Tetragonal TiAg2 from first principles

TiAg2 was built from TiAg2 (P4/nmm) by relaxing it anew from a structure of space group I4/mmm.

How was it computed?
r2SCAN: meta-GGA DFT (our DFT code), gave the structure
HSE06: hybrid DFT (our DFT code), at the r2SCAN geometry
PBEsol: plane-wave DFT (our DFT code), relaxed for itself
PBEsol+SOC: plane-wave DFT (VASP), at the r2SCAN geometry

Computing times, on virtual CPUs of a shared AMD EPYC server
Method | k-points | One run
r2SCAN (our DFT code) | 10×10×10 | 36 s on 1 CPU
r2SCAN (VASP) | 10×10×10 | not given
PBEsol (our DFT code) | 10×10×10 | 24 s on 1 CPU
PBEsol+SOC (VASP) | 10×10×10 | not given
OFR2 (VASP) | 10×10×10 | not given
r2SCAN (our DFT code, second run) | 10×10×10 | 23 s on 1 CPU
HSE06 (our DFT code) | 8×8×8 | 30 s on 4 CPUs
PBEsol+DMFT (w2dynamics) | 10×10×10 | not given
One run is the wall time to compute the 3-atom cell from scratch, at fixed geometry with those k-points, plus any analysis of its bands, orbitals and charges, which differs between methods. DMFT's k-points and times are for primitive cells, which can have fewer atoms, and one run covers its bands and all the iterations of its loop.

r2SCAN tends to overstate a metal's moments. The Fermi velocity is from interpolated bands, which at times puts it 10 to 20% too low. HSE06 tends to make a metal's bands too wide and its moments too large, so a GGA is often nearer to measurement. The density of states is a broadened average over interpolated bands, and can be 20% or more from the value at the Fermi level itself. The spins were started parallel, and another order may lie lower.

Where are the atoms?
The crystal is tetragonal (I4/mmm). Its primitive cell in fractional coordinates:
a, b, c = 3.395, 3.395, 5.02 Å; α, β, γ = 109.76°, 70.24°, 90°
Ti 0 0 0
Ag 0.3332 0.6668 0.3337
Ag 0.6668 0.3332 0.6663

What does the calculation predict?
Property | r2SCAN | HSE06 | PBEsol | PBEsol+SOC
Formation energy (eV/atom) | 0.057 | n/a | 0.010 | n/a
Spin moment per atom (μB) | 0.24 | 0.27 | 0.15 | 0.16
Volume per atom (Å³) | 16.94 | n/a | 16.44 | n/a
Density of states at E_F (states/eV per atom) | 0.46 | 0.34 | 0.58 | 0.61
Highest phonon at Γ (cm⁻¹) | n/a | n/a | 225 | n/a
Mean Fermi velocity (10⁵ m/s) | 3.8 | n/a | 2.5 | n/a

It has no band gap in r2SCAN, and the states at the Fermi level are mainly Ti d. It has none in HSE06 either. The force field EAM has no result, as its cell changes shape by over a third as it relaxes. Dynamical mean-field theory (PBEsol+DMFT in w2dynamics; U = 3.7 eV and J = 0.57 eV on Ti d) describes the paramagnet at 600 K. Such results depend on U and J. The paramagnet is a metal whose quasiparticles are damped, so its mass enhancement is rough. It has a mass enhancement of 1.7 and no large unscreened d moment.

What is known of its stability?
At 0 K, PBEsol finds almost no stiffness against one strain. In r2SCAN another structure, of space group P4/nmm, lies 87 meV/atom lower.